Relaxed structures: InAsS

In InAsS, one In atom in 8 was replaced by Si, Ge or Cd. All runs used one cell of 24 atoms, in which the atoms and the lattice relaxed.

Si substituting for In in InAsS (P21/m), 1 in 8, relaxed in PBEsol (our DFT code):
24
Lattice="7.9084 0 0.0805 3.9542 -7.621 0.0403 -3.3664 0 -8.3923" pbc="T T T"
S 3.505 -6.676 -7.173
S -0.226 -3.064 -7.198
S 3.505 -2.85 -7.173
S 7.682 -6.462 -7.118
Si 1.293 -4.763 -7.074
In 1.383 -0.999 -6.87
In 5.294 -4.763 -6.803
In 5.337 -0.906 -6.83
As 1.498 -4.763 -4.517
As 3.127 -6.652 -4.153
As 3.127 -2.874 -4.153
As 5.435 -0.97 -4.179
As 1.481 -0.936 -4.22
As 5.425 -4.763 -4.141
As 7.088 -6.668 -4.01
As 7.088 -2.858 -4.01
In 2.974 -6.641 -1.45
In 2.974 -2.885 -1.45
In 6.971 -6.683 -1.35
In 6.971 -2.843 -1.35
S 1.061 -0.989 -1.065
S 5.01 -4.763 -0.966
S 8.938 -4.763 -0.979
S 5.015 -0.916 -1.025

Si substituting for In in InAsS (P21/m), 1 in 8, relaxed in LDA (CP2K):
24
Lattice="7.8289 0 0.1002 3.9144 -7.5771 0.0501 -3.3539 0 -8.3414" pbc="T T T"
S 3.443 -6.633 -7.109
S -0.25 -3.043 -7.144
S 3.443 -2.838 -7.109
S 7.578 -6.429 -7.043
Si 1.263 -4.736 -7.012
In 1.351 -0.988 -6.816
In 5.265 -0.906 -6.766
In 5.229 -4.736 -6.741
As 1.451 -4.736 -4.468
As 1.441 -0.929 -4.179
As 3.088 -6.615 -4.12
As 5.348 -4.736 -4.095
As 3.088 -2.856 -4.12
As 5.355 -0.965 -4.129
As 7.011 -6.629 -3.975
As 7.011 -2.843 -3.975
In 2.954 -6.604 -1.432
In 2.954 -2.868 -1.432
In 6.908 -6.64 -1.327
In 6.908 -2.831 -1.327
S 1.052 -0.983 -1.06
S 8.85 -4.736 -0.956
S 4.966 -0.911 -1.01
S 4.964 -4.736 -0.95

Ge substituting for In in InAsS (P21/m), 1 in 8, relaxed in PBEsol (our DFT code):
24
Lattice="7.9551 0 0.0301 3.9775 -7.5775 0.0151 -3.33 0 -8.4547" pbc="T T T"
S 3.626 -6.642 -7.302
S 7.709 -6.548 -7.262
S -0.246 -2.924 -7.292
S 3.626 -2.83 -7.302
Ge 1.507 -4.736 -7.106
In 5.496 -4.736 -6.959
In 1.547 -0.964 -6.983
In 5.524 -0.93 -6.968
As 1.494 -4.736 -4.388
As 5.488 -4.736 -4.274
As 5.494 -0.96 -4.3
As 1.517 -0.935 -4.315
As 3.103 -6.61 -4.096
As 7.122 -6.627 -4.058
As 3.103 -2.862 -4.096
As 7.122 -2.845 -4.058
In 3.003 -6.615 -1.417
In 6.972 -6.631 -1.4
In 3.003 -2.856 -1.417
In 6.972 -2.841 -1.4
S 4.993 -4.736 -1.239
S 8.982 -4.736 -1.081
S 1.048 -0.974 -1.107
S 5.025 -0.92 -1.092

Ge substituting for In in InAsS (P21/m), 1 in 8, relaxed in r2SCAN (our DFT code) (doubtful: it relaxed to a cell whose proportions differ from the given one's by over 8%):
24
Lattice="8.7325 0 -0.3262 4.3662 -7.628 -0.1631 -3.2771 0 -8.3437" pbc="T T T"
S 9.042 -6.55 -7.688
S 4.573 -6.725 -7.57
S 4.573 -2.81 -7.57
S 0.309 -2.985 -7.361
In 6.255 -4.767 -7.311
In 6.334 -0.903 -7.319
Ge 1.941 -4.767 -7.226
In 1.968 -1.004 -7.155
As 6.447 -4.767 -4.683
As 6.45 -0.966 -4.687
As 1.964 -4.767 -4.498
As 2.084 -0.941 -4.524
As 8.021 -6.661 -4.237
As 8.021 -2.874 -4.237
As 3.568 -6.631 -4.086
As 3.568 -2.904 -4.086
In 11.683 -6.642 -1.82
In 7.238 -6.647 -1.687
In 7.238 -2.888 -1.687
S 5.521 -4.767 -1.488
S 9.956 -4.767 -1.461
In 2.951 -2.892 -1.493
S 5.627 -0.931 -1.306
S 1.261 -0.976 -1.143

Ge substituting for In in InAsS (P21/m), 1 in 8, relaxed in LDA (CP2K):
24
Lattice="7.8061 0 0.1077 3.9031 -7.5835 0.0538 -3.3503 0 -8.3789" pbc="T T T"
S 3.454 -6.633 -7.174
S -0.343 -2.932 -7.214
S 3.454 -2.846 -7.174
S 7.463 -6.548 -7.107
Ge 1.38 -4.74 -6.962
In 1.412 -0.961 -6.853
In 5.299 -4.74 -6.792
In 5.315 -0.935 -6.799
As 1.4 -4.74 -4.278
As 5.314 -0.957 -4.152
As 1.411 -0.939 -4.206
As 3.044 -6.619 -4.064
As 5.313 -4.74 -4.126
As 3.044 -2.86 -4.064
As 6.973 -6.638 -3.983
As 6.973 -2.841 -3.983
In 2.967 -6.621 -1.403
In 2.967 -2.858 -1.403
In 6.88 -6.639 -1.34
In 6.88 -2.84 -1.34
S 4.916 -4.74 -1.106
S 1.033 -0.979 -1.079
S 8.825 -4.74 -0.981
S 4.936 -0.917 -1.025

Cd substituting for In in InAsS (P21/m), 1 in 8, relaxed in PBEsol (our DFT code):
24
Lattice="7.976 0 0.0326 3.988 -7.5643 0.0163 -3.339 0 -8.4938" pbc="T T T"
S -0.395 -2.809 -7.355
S 3.674 -6.646 -7.345
S 7.581 -6.647 -7.323
S 3.674 -2.809 -7.345
In 1.639 -0.939 -7.05
Cd 1.639 -4.728 -7.025
In 5.624 -4.728 -7.027
In 5.627 -0.952 -7.034
As 1.497 -4.728 -4.405
As 5.505 -4.728 -4.358
As 1.517 -0.959 -4.375
As 5.505 -0.932 -4.358
As 3.094 -6.598 -4.066
As 7.112 -6.62 -4.068
As 3.094 -2.857 -4.066
As 7.112 -2.836 -4.068
In 3.033 -6.611 -1.405
In 6.991 -6.612 -1.401
In 3.033 -2.845 -1.405
In 6.991 -2.843 -1.401
S 4.99 -4.728 -1.094
S 8.973 -4.728 -1.094
S 4.988 -0.969 -1.127
S 1 -0.923 -1.143

Cd substituting for In in InAsS (P21/m), 1 in 8, relaxed in r2SCAN (our DFT code):
24
Lattice="8.2034 0 -0.1406 4.1017 -7.6078 -0.0703 -3.2496 0 -8.5444" pbc="T T T"
S 4.053 -6.697 -7.571
S 8.029 -6.683 -7.623
S 4.053 -2.813 -7.571
S -0.174 -2.827 -7.482
In 6.097 -4.755 -7.289
Cd 2.017 -4.755 -7.169
In -2.098 -0.971 -7.153
In 2.003 -0.931 -7.223
As 1.714 -4.755 -4.559
As 5.835 -4.755 -4.635
As 1.737 -0.964 -4.563
As 5.839 -0.938 -4.634
As 7.39 -6.653 -4.181
As 7.39 -2.857 -4.181
As 3.257 -6.639 -4.094
As 3.257 -2.87 -4.094
In 11.066 -6.67 -1.606
In 6.934 -6.626 -1.546
In 6.934 -2.884 -1.546
In 2.862 -2.84 -1.465
S 9.219 -4.755 -1.292
S 5.118 -4.755 -1.193
S 5.118 -0.993 -1.232
S 1.016 -0.909 -1.162

Cd substituting for In in InAsS (P21/m), 1 in 8, relaxed in LDA (CP2K):
24
Lattice="7.9122 0 0.0566 3.9561 -7.5238 0.0283 -3.3381 0 -8.4309" pbc="T T T"
S 3.615 -6.613 -7.266
S -0.429 -2.79 -7.289
S 3.615 -2.792 -7.266
S 7.484 -6.615 -7.232
In 1.588 -0.939 -6.982
In 5.544 -0.942 -6.954
Cd 1.583 -4.702 -6.94
In 5.54 -4.702 -6.947
As 1.463 -4.702 -4.34
As 5.437 -4.702 -4.293
As 1.481 -0.954 -4.321
As 5.437 -0.927 -4.293
As 3.066 -6.565 -4.034
As 7.049 -6.585 -4.025
As 3.066 -2.84 -4.034
As 7.049 -2.82 -4.025
In 3.028 -6.574 -1.389
In 6.957 -6.58 -1.373
In 3.028 -2.83 -1.389
In 6.957 -2.825 -1.373
S 4.953 -4.702 -1.074
S 8.905 -4.702 -1.066
S 4.952 -0.964 -1.11
S 0.996 -0.917 -1.138
